Relaxed structures: Ta5NbC6

Hydrostatic pressure was applied to Ta5NbC6. The atoms and the lattice relaxed at each pressure.

Ta5NbC6 (P-6), at 1.5 GPa, relaxed in PBE (VASP):
{"group": "P-6", "cell": {"a": 5.293, "c": 6.027}, "sites": [["C", "6l", 0.0721, 0.3335, 0.2473], ["Nb", "1b", 0, 0, 0.5], ["Ta", "1a", 0, 0, 0], ["Ta", "1c", "1/3", "2/3", 0], ["Ta", "1d", "1/3", "2/3", 0.5], ["Ta", "2i", "2/3", "1/3", 0.2656]]}

Ta5NbC6 (P-6), at 3 GPa, relaxed in PBE (VASP):
{"group": "P-6", "cell": {"a": 5.28, "c": 6.021}, "sites": [["C", "6l", 0.0728, 0.3335, 0.2474], ["Nb", "1b", 0, 0, 0.5], ["Ta", "1a", 0, 0, 0], ["Ta", "1c", "1/3", "2/3", 0], ["Ta", "1d", "1/3", "2/3", 0.5], ["Ta", "2i", "2/3", "1/3", 0.2652]]}

Ta5NbC6 (P-6), at 6 GPa, relaxed in PBE (VASP):
{"group": "P-6", "cell": {"a": 5.256, "c": 6.009}, "sites": [["C", "6l", 0.0739, 0.3334, 0.2475], ["Nb", "1b", 0, 0, 0.5], ["Ta", "1a", 0, 0, 0], ["Ta", "1c", "1/3", "2/3", 0], ["Ta", "1d", "1/3", "2/3", 0.5], ["Ta", "2i", "2/3", "1/3", 0.2645]]}
